Relaxed structures: La2Rh2In3

Films of La2Rh2In3 with (100) faces were cut to different thicknesses. Each has the bulk's composition, and bare surfaces. Indices refer to the conventional cell of the ordered crystal (C2/m). The in-plane lattice was held at the bulk's, and all atoms relaxed.

La2Rh2In3 (C2/m), relaxed in PBEsol:
{"group": "C2/m", "cell": {"a": 10.213, "b": 4.455, "c": 7.548, "beta": 112.61}, "sites": [["In", "2a", 0, 0, 0], ["In", "4i", 0.1341, 0, 0.4451], ["La", "4i", 0.1427, 0.5, 0.7818], ["Rh", "4i", 0.1313, 0.5, 0.2056]]}

The (100) surface of La2Rh2In3 (C2/m), 4.7 Å film, relaxed in r2SCAN:
7
Lattice="4.5061 0 0 0 7.6735 0 0 0 15.6915" pbc="T T F"
La 0 0.342 6.31
In 2.253 2.878 6.663
Rh 0 4.307 7.202
In 2.253 5.679 7.846
Rh 0 7.051 8.489
In 2.253 0.806 9.028
La 0 3.343 9.381

The (100) surface of La2Rh2In3 (C2/m), 4.7 Å film, relaxed in PBEsol:
7
Lattice="4.4552 0 0 0 7.5476 0 0 0 15.6915" pbc="T T F"
La 0 0.303 6.334
In 2.228 2.799 6.658
Rh 0 4.242 7.155
In 2.228 5.586 7.846
Rh 0 6.93 8.537
In 2.228 0.825 9.033
La 0 3.321 9.357

The (100) surface of La2Rh2In3 (C2/m), 9.4 Å film, relaxed in r2SCAN:
14
Lattice="4.5061 0 0 0 7.6735 0 0 0 20.4053" pbc="T T F"
In 2.253 2.966 6.37
La 0 0.392 6.484
Rh 0 4.434 6.994
In 2.253 5.782 7.696
Rh 0 6.945 8.765
In 2.253 0.955 9.104
La 0 3.386 9.205
La 2.253 5.977 11.2
In 0 0.735 11.301
Rh 2.253 2.418 11.641
In 0 3.581 12.71
Rh 2.253 4.93 13.411
La 2.253 1.298 13.921
In 0 6.398 14.035

The (100) surface of La2Rh2In3 (C2/m), 9.4 Å film, relaxed in PBEsol:
14
Lattice="4.4552 0 0 0 7.5476 0 0 0 20.4053" pbc="T T F"
In 2.228 2.869 6.413
La 0 0.34 6.526
Rh 0 4.368 6.98
In 2.228 5.664 7.726
Rh 0 6.777 8.855
In 2.228 0.937 9.091
La 0 3.344 9.233
La 2.228 5.866 11.173
In 0 0.725 11.314
Rh 2.228 2.433 11.55
In 0 3.546 12.679
Rh 2.228 4.841 13.426
La 2.228 1.323 13.879
In 0 6.341 13.993

The (100) surface of La2Rh2In3 (C2/m), 14.1 Å film, relaxed in r2SCAN:
21
Lattice="4.5061 0 0 0 7.6735 0 0 0 25.1192" pbc="T T F"
In 2.253 2.956 6.322
La 0 0.344 6.502
Rh 0 4.449 6.939
In 2.253 5.754 7.694
Rh 0 6.864 8.838
In 2.253 0.904 9.077
La 0 3.371 9.173
La 2.253 5.941 11.23
In 0 0.777 11.264
Rh 2.253 2.498 11.448
In 0 3.684 12.56
Rh 2.253 4.871 13.671
La 2.253 1.428 13.889
In 0 6.592 13.855
La 0 3.998 15.946
In 2.253 6.464 16.042
Rh 0 0.505 16.281
In 2.253 1.614 17.425
Rh 0 2.92 18.181
La 0 7.025 18.618
In 2.253 4.413 18.797

The (100) surface of La2Rh2In3 (C2/m), 14.1 Å film, relaxed in PBEsol:
21
Lattice="4.4552 0 0 0 7.5476 0 0 0 25.1192" pbc="T T F"
In 2.228 2.865 6.384
La 0 0.294 6.557
Rh 0 4.393 6.94
In 2.228 5.642 7.752
Rh 0 6.703 8.95
In 2.228 0.897 9.084
La 0 3.325 9.207
La 2.228 5.841 11.213
In 0 0.769 11.296
Rh 2.228 2.524 11.403
In 0 3.624 12.56
Rh 2.228 4.723 13.717
In 0 6.478 13.823
La 2.228 1.406 13.906
La 0 3.922 15.912
In 2.228 6.35 16.036
Rh 0 0.545 16.169
In 2.228 1.606 17.368
Rh 0 2.855 18.179
La 0 6.954 18.562
In 2.228 4.383 18.736
